MgBi2O6 (P-421m)

MgBi2O6 was derived from MgBi2O6 (P42/mnm) by rearranging the Mg and Bi atoms into a pattern of space group P-421m.

How was it computed?
The geometry is from r2SCAN (VASP, 520 eV cutoff) under symmetry constraints. Values from the machine-learned potential MACE-MPA-0 follow a separate relaxation.

Computing times, on virtual CPUs of a shared Intel Xeon server
Method | k-points | One run
r2SCAN (VASP) | 5×5×2 | not given
r2SCAN (GPAW) | 5×5×2 | 16 min on 8 CPUs
SCAN (VASP) | 5×5×2 | not given
HSE06 (VASP) | 3×3×1 | not given
HSE12 (VASP) | 3×3×1 | not given
MACE-MPA-0 | n/a | 1 s on 1 CPU
One run is the wall time to compute the 18-atom cell from scratch, at fixed geometry with those k-points, plus any analysis of its bands, orbitals and charges, which differs between methods.

Where are the atoms?
The crystal is tetragonal (P-421m). Its primitive cell in extended XYZ format, in Å:
18
Lattice="4.9014 0 0 0 4.9014 0 0 0 9.8198" pbc="T T T"
O 1.438 1.438 9.79
O 3.425 3.425 9.79
O 0.91 3.953 4.908
O 3.953 0.91 4.908
O 1.502 1.502 3.275
O 3.38 3.38 6.526
O 0.974 3.889 8.213
O 3.934 0.929 1.658
O 3.361 3.361 3.275
O 1.483 1.483 6.526
O 3.889 0.974 8.213
O 0.929 3.934 1.658
Mg 4.882 4.882 9.786
Mg 2.431 2.431 8.217
Bi 2.431 2.431 4.968
Bi 4.882 4.882 3.215
Bi 4.882 4.882 6.776
Bi 2.431 2.431 1.407

What does the calculation predict?
Method | Formation energy (eV/atom) | Volume per atom (Å³) | Bulk modulus (GPa)
r2SCAN | −1.315 | 13.11 | n/a
MACE-MPA-0 | −1.337 | 13.82 | 108

It has no band gap in r2SCAN. The hybrid HSE12 in the program VASP disagrees on the band gap, giving 0.25 eV.

What has been measured?
The measured band gap is 1.66 eV (Huang et al., 2024; one of 2 reports; on samples of about this composition whose sites are disordered), while HSE06 gives 0.00 eV.

What is known of its stability?
At 0 K, MACE-MPA-0 finds no imaginary vibration in a supercell of 72 atoms. In r2SCAN another ordering, of space group P42/mnm, lies 108 meV/atom lower.